Relaxed structures: NiSi

Shear strain was applied to NiSi between [010] and [100]. The strain is the decrease of the right angle between them, in hundredths of a radian. Only the atoms relaxed in the strained cells.

NiSi (Pnma), +2.25% shear strain between [010] and [100], relaxed in LDA (Quantum ESPRESSO):
{"group": "P2_1/c", "cell": {"a": 3.348, "b": 5.462, "c": 5.041, "beta": 91.29}, "sites": [["Ni", "4e", 0.25, 0.1875, 0.9907], ["Si", "4e", 0.2491, 0.588, 0.8204]]}

NiSi (Pnma), +4.5% shear strain between [010] and [100], relaxed in LDA (Quantum ESPRESSO):
{"group": "P2_1/c", "cell": {"a": 3.349, "b": 5.462, "c": 5.042, "beta": 92.58}, "sites": [["Ni", "4e", 0.2499, 0.1874, 0.991], ["Si", "4e", 0.2482, 0.5877, 0.8209]]}

NiSi (Pnma), +6.75% shear strain between [010] and [100], relaxed in LDA (Quantum ESPRESSO):
{"group": "P2_1/c", "cell": {"a": 3.35, "b": 5.462, "c": 5.043, "beta": 93.87}, "sites": [["Ni", "4e", 0.2499, 0.1872, 0.9915], ["Si", "4e", 0.247, 0.5873, 0.8215]]}
